Relaxed structures: InGa2AlO6

Biaxial strain was applied to InGa2AlO6 in the (0001) plane. Positive strain is tensile. Indices refer to the conventional cell of the ordered crystal (R-3). The atoms and the rest of the lattice relaxed, so that the only stress is the imposed one.

InGa2AlO6 (R-3), relaxed in r2SCAN+D3(BJ)-ATM:
{"group": "R-3", "cell": {"a": 5.154, "c": 13.598}, "sites": [["Al", "3b", 0, 0, 0.5], ["Ga", "6c", 0, 0, 0.2975], ["In", "3a", 0, 0, 0], ["O", "18f", 0.0094, 0.7124, 0.413]]}

InGa2AlO6 (R-3), -0.75% biaxial strain in the (0001) plane, relaxed in r2SCAN:
{"group": "R-3", "cell": {"a": 5.123, "c": 13.699}, "sites": [["Al", "3b", 0, 0, 0.5], ["Ga", "6c", 0, 0, 0.2983], ["In", "3a", 0, 0, 0], ["O", "18f", 0.0093, 0.7123, 0.413]]}

InGa2AlO6 (R-3), -0.75% biaxial strain in the (0001) plane, relaxed in PBEsol:
{"group": "R-3", "cell": {"a": 5.131, "c": 13.736}, "sites": [["Al", "3b", 0, 0, 0.5], ["Ga", "6c", 0, 0, 0.2989], ["In", "3a", 0, 0, 0], ["O", "18f", 0.0086, 0.7121, 0.413]]}

InGa2AlO6 (R-3), -0.75% biaxial strain in the (0001) plane, relaxed in r2SCAN+D3(BJ)-ATM:
{"group": "R-3", "cell": {"a": 5.115, "c": 13.66}, "sites": [["Al", "3b", 0, 0, 0.5], ["Ga", "6c", 0, 0, 0.298], ["In", "3a", 0, 0, 0], ["O", "18f", 0.0091, 0.2971, 0.4131]]}

InGa2AlO6 (R-3), +0.75% biaxial strain in the (0001) plane, relaxed in r2SCAN:
{"group": "R-3", "cell": {"a": 5.201, "c": 13.582}, "sites": [["Al", "3b", 0, 0, 0.5], ["Ga", "6c", 0, 0, 0.2974], ["In", "3a", 0, 0, 0], ["O", "18f", 0.0097, 0.7129, 0.4127]]}

InGa2AlO6 (R-3), +0.75% biaxial strain in the (0001) plane, relaxed in PBEsol:
{"group": "R-3", "cell": {"a": 5.209, "c": 13.614}, "sites": [["Al", "3b", 0, 0, 0.5], ["Ga", "6c", 0, 0, 0.298], ["In", "3a", 0, 0, 0], ["O", "18f", 0.009, 0.7127, 0.4127]]}

InGa2AlO6 (R-3), +0.75% biaxial strain in the (0001) plane, relaxed in r2SCAN+D3(BJ)-ATM:
{"group": "R-3", "cell": {"a": 5.193, "c": 13.54}, "sites": [["Al", "3b", 0, 0, 0.5], ["Ga", "6c", 0, 0, 0.2971], ["In", "3a", 0, 0, 0], ["O", "18f", 0.0096, 0.2969, 0.4128]]}

InGa2AlO6 (R-3), +1.5% biaxial strain in the (0001) plane, relaxed in r2SCAN:
{"group": "R-3", "cell": {"a": 5.239, "c": 13.526}, "sites": [["Al", "3b", 0, 0, 0.5], ["Ga", "6c", 0, 0, 0.297], ["In", "3a", 0, 0, 0], ["O", "18f", 0.0099, 0.7132, 0.4125]]}

InGa2AlO6 (R-3), +1.5% biaxial strain in the (0001) plane, relaxed in PBEsol:
{"group": "R-3", "cell": {"a": 5.247, "c": 13.555}, "sites": [["Al", "3b", 0, 0, 0.5], ["Ga", "6c", 0, 0, 0.2977], ["In", "3a", 0, 0, 0], ["O", "18f", 0.0092, 0.713, 0.4125]]}

InGa2AlO6 (R-3), +1.5% biaxial strain in the (0001) plane, relaxed in r2SCAN+D3(BJ)-ATM:
{"group": "R-3", "cell": {"a": 5.231, "c": 13.483}, "sites": [["Al", "3b", 0, 0, 0.5], ["Ga", "6c", 0, 0, 0.2967], ["In", "3a", 0, 0, 0], ["O", "18f", 0.0097, 0.7129, 0.4127]]}

InGa2AlO6 (R-3), +1.5% biaxial strain in the (0001) plane, other dimensions held, relaxed in r2SCAN:
{"group": "R-3", "cell": {"a": 5.239, "c": 13.639}, "sites": [["Al", "3b", 0, 0, 0.5], ["Ga", "6c", 0, 0, 0.2978], ["In", "3a", 0, 0, 0], ["O", "18f", 0.0102, 0.7136, 0.4122]]}

InGa2AlO6 (R-3), +1.5% biaxial strain in the (0001) plane, other dimensions held, relaxed in PBEsol:
{"group": "R-3", "cell": {"a": 5.247, "c": 13.673}, "sites": [["Al", "3b", 0, 0, 0.5], ["Ga", "6c", 0, 0, 0.2985], ["In", "3a", 0, 0, 0], ["O", "18f", 0.0094, 0.7134, 0.4122]]}

InGa2AlO6 (R-3), +1.5% biaxial strain in the (0001) plane, other dimensions held, relaxed in r2SCAN+D3(BJ)-ATM:
{"group": "R-3", "cell": {"a": 5.231, "c": 13.599}, "sites": [["Al", "3b", 0, 0, 0.5], ["Ga", "6c", 0, 0, 0.2975], ["In", "3a", 0, 0, 0], ["O", "18f", 0.01, 0.7133, 0.4124]]}
